Relaxed structures: Na2Ga2SeTe3

In Na2Ga2SeTe3, every Na atom was replaced by Li, Rb or Cs. Each began in the structure of Na2Ga2SeTe3, and the atoms and the lattice relaxed within its symmetry.

Na2Ga2SeTe3 (C2), relaxed in LDA (GPAW):
{"group": "C2", "cell": {"a": 11.799, "b": 7.01, "c": 6.878, "beta": 123.2}, "sites": [["Ga", "4c", 0.1223, 0.4726, 0.3798], ["Na", "4c", 0.1041, 0.9997, 0.8438], ["Se", "2b", 0, 0.2869, 0.5], ["Te", "2a", 0, 0.6709, 0], ["Te", "4c", 0.2484, 0.7242, 0.7042]]}

Na2Ga2SeTe3 (C2), relaxed in r2SCAN+D3(BJ)+SOC (our DFT code):
{"group": "C2", "cell": {"a": 11.955, "b": 7.089, "c": 6.957, "beta": 123.14}, "sites": [["Ga", "4c", 0.1217, 0.4723, 0.38], ["Na", "4c", 0.1037, 0.9996, 0.8427], ["Se", "2b", 0, 0.2899, 0.5], ["Te", "2a", 0, 0.6694, 0], ["Te", "4c", 0.2491, 0.7239, 0.7027]]}

Na2Ga2SeTe3 (C2), relaxed in HSE06 (VASP):
{"group": "C2", "cell": {"a": 12.403, "b": 7.043, "c": 6.919, "beta": 121.63}, "sites": [["Ga", "4c", 0.1213, 0.4722, 0.3801], ["Na", "4c", 0.1094, 0.9997, 0.8476], ["Se", "2b", 0, 0.2918, 0.5], ["Te", "2a", 0, 0.6672, 0], ["Te", "4c", 0.2491, 0.7241, 0.6992]]}

Na2Ga2SeTe3 (C2), relaxed in PBE0+SOC (our DFT code):
{"group": "C2", "cell": {"a": 12.37, "b": 7.047, "c": 6.92, "beta": 121.68}, "sites": [["Ga", "4c", 0.1213, 0.4722, 0.3799], ["Na", "4c", 0.1092, 0.9999, 0.8474], ["Se", "2b", 0, 0.2916, 0.5], ["Te", "2a", 0, 0.6674, 0], ["Te", "4c", 0.249, 0.7239, 0.6994]]}

Li2Ga2SeTe3 (C2), relaxed in r2SCAN (our DFT code):
{"group": "C2", "cell": {"a": 13.011, "b": 6.304, "c": 6.198, "beta": 117.22}, "sites": [["Ga", "4c", 0.1225, 0.47, 0.3818], ["Li", "4c", 0.114, 0.9986, 0.8468], ["Se", "2b", 0, 0.2563, 0.5], ["Te", "2a", 0, 0.7062, 0], ["Te", "4c", 0.2494, 0.7257, 0.7394]]}

Li2Ga2SeTe3 (C2), relaxed in LDA (GPAW):
{"group": "C2", "cell": {"a": 12.804, "b": 6.175, "c": 6.048, "beta": 116.95}, "sites": [["Ga", "4c", 0.1235, 0.4704, 0.3817], ["Li", "4c", 0.113, 0.9982, 0.8461], ["Se", "2b", 0, 0.2516, 0.5], ["Te", "2a", 0, 0.7112, 0], ["Te", "4c", 0.2492, 0.7255, 0.7463]]}

Li2Ga2SeTe3 (C2), relaxed in r2SCAN+D3(BJ)+SOC (our DFT code):
{"group": "C2", "cell": {"a": 12.941, "b": 6.248, "c": 6.139, "beta": 117.12}, "sites": [["Ga", "4c", 0.1227, 0.4699, 0.382], ["Li", "4c", 0.1136, 0.9985, 0.8463], ["Se", "2b", 0, 0.2539, 0.5], ["Te", "2a", 0, 0.7091, 0], ["Te", "4c", 0.2494, 0.7256, 0.7427]]}

Li2Ga2SeTe3 (C2), relaxed in PBE0+SOC (our DFT code):
{"group": "C2", "cell": {"a": 13.026, "b": 6.286, "c": 6.182, "beta": 117.08}, "sites": [["Ga", "4c", 0.1225, 0.4701, 0.3816], ["Li", "4c", 0.1144, 0.9984, 0.8473], ["Se", "2b", 0, 0.2554, 0.5], ["Te", "2a", 0, 0.7073, 0], ["Te", "4c", 0.2494, 0.7255, 0.7401]]}

Rb2Ga2SeTe3 (C2), relaxed in PBEsol (our DFT code):
{"group": "C2", "cell": {"a": 11.658, "b": 7.937, "c": 7.793, "beta": 129.05}, "sites": [["Ga", "4c", 0.119, 0.4746, 0.3778], ["Rb", "4c", 0.1111, 0.9968, 0.852], ["Se", "2b", 0, 0.3281, 0.5], ["Te", "2a", 0, 0.63, 0], ["Te", "4c", 0.2496, 0.7249, 0.658]]}

Rb2Ga2SeTe3 (C2), relaxed in LDA (GPAW):
{"group": "C2", "cell": {"a": 11.412, "b": 7.84, "c": 7.719, "beta": 129.83}, "sites": [["Ga", "4c", 0.1192, 0.4748, 0.3771], ["Rb", "4c", 0.1111, 0.9962, 0.852], ["Se", "2b", 0, 0.3245, 0.5], ["Te", "2a", 0, 0.6345, 0], ["Te", "4c", 0.2495, 0.725, 0.6615]]}

Rb2Ga2SeTe3 (C2), relaxed in r2SCAN+D3(BJ)+SOC (our DFT code):
{"group": "C2", "cell": {"a": 11.665, "b": 7.956, "c": 7.806, "beta": 129.15}, "sites": [["Ga", "4c", 0.1191, 0.4745, 0.3776], ["Rb", "4c", 0.1114, 0.9966, 0.8516], ["Se", "2b", 0, 0.3296, 0.5], ["Te", "2a", 0, 0.6306, 0], ["Te", "4c", 0.2499, 0.2244, 0.342]]}

Rb2Ga2SeTe3 (C2), relaxed in HSE06 (VASP):
{"group": "C2", "cell": {"a": 11.961, "b": 7.948, "c": 7.804, "beta": 127.77}, "sites": [["Ga", "4c", 0.1192, 0.4745, 0.378], ["Rb", "4c", 0.1107, 0.9977, 0.8509], ["Se", "2b", 0, 0.3325, 0.5], ["Te", "2a", 0, 0.6263, 0], ["Te", "4c", 0.2496, 0.2239, 0.345]]}

Rb2Ga2SeTe3 (C2), relaxed in PBE0+SOC (our DFT code):
{"group": "C2", "cell": {"a": 11.932, "b": 7.949, "c": 7.796, "beta": 127.75}, "sites": [["Ga", "4c", 0.1193, 0.4745, 0.3778], ["Rb", "4c", 0.1107, 0.9978, 0.8509], ["Se", "2b", 0, 0.332, 0.5], ["Te", "2a", 0, 0.6268, 0], ["Te", "4c", 0.2497, 0.2237, 0.3446]]}

Cs2Ga2SeTe3 (C2), relaxed in PBEsol (our DFT code) (doubtful: two programs disagree under PBEsol):
{"group": "C2", "cell": {"a": 11.837, "b": 8.152, "c": 7.976, "beta": 130.05}, "sites": [["Cs", "4c", 0.1152, 0.9943, 0.8594], ["Ga", "4c", 0.1191, 0.4748, 0.3794], ["Se", "2b", 0, 0.3386, 0.5], ["Te", "2a", 0, 0.6178, 0], ["Te", "4c", 0.2473, 0.7281, 0.6432]]}

Cs2Ga2SeTe3 (C2), relaxed in LDA (GPAW):
{"group": "C2", "cell": {"a": 11.626, "b": 8.063, "c": 7.908, "beta": 130.95}, "sites": [["Cs", "4c", 0.1162, 0.9932, 0.8606], ["Ga", "4c", 0.1194, 0.475, 0.3791], ["Se", "2b", 0, 0.3358, 0.5], ["Te", "2a", 0, 0.6217, 0], ["Te", "4c", 0.2476, 0.7286, 0.6463]]}

Cs2Ga2SeTe3 (C2), relaxed in r2SCAN+D3(BJ)+SOC (our DFT code):
{"group": "C2", "cell": {"a": 11.9, "b": 8.186, "c": 7.997, "beta": 129.89}, "sites": [["Cs", "4c", 0.1158, 0.9943, 0.8596], ["Ga", "4c", 0.1192, 0.4746, 0.3791], ["Se", "2b", 0, 0.3414, 0.5], ["Te", "2a", 0, 0.6168, 0], ["Te", "4c", 0.2475, 0.7275, 0.6416]]}

Cs2Ga2SeTe3 (C2), relaxed in HSE06 (VASP):
{"group": "C2", "cell": {"a": 12.125, "b": 8.172, "c": 7.994, "beta": 128.6}, "sites": [["Cs", "4c", 0.1147, 0.9958, 0.8575], ["Ga", "4c", 0.1193, 0.4746, 0.3789], ["Se", "2b", 0, 0.3436, 0.5], ["Te", "2a", 0, 0.6135, 0], ["Te", "4c", 0.2481, 0.7265, 0.6396]]}

Cs2Ga2SeTe3 (C2), relaxed in PBE0+SOC (our DFT code):
{"group": "C2", "cell": {"a": 12.106, "b": 8.172, "c": 7.988, "beta": 128.59}, "sites": [["Cs", "4c", 0.1145, 0.9959, 0.8573], ["Ga", "4c", 0.1193, 0.4746, 0.3788], ["Se", "2b", 0, 0.3432, 0.5], ["Te", "2a", 0, 0.6139, 0], ["Te", "4c", 0.248, 0.7264, 0.6399]]}
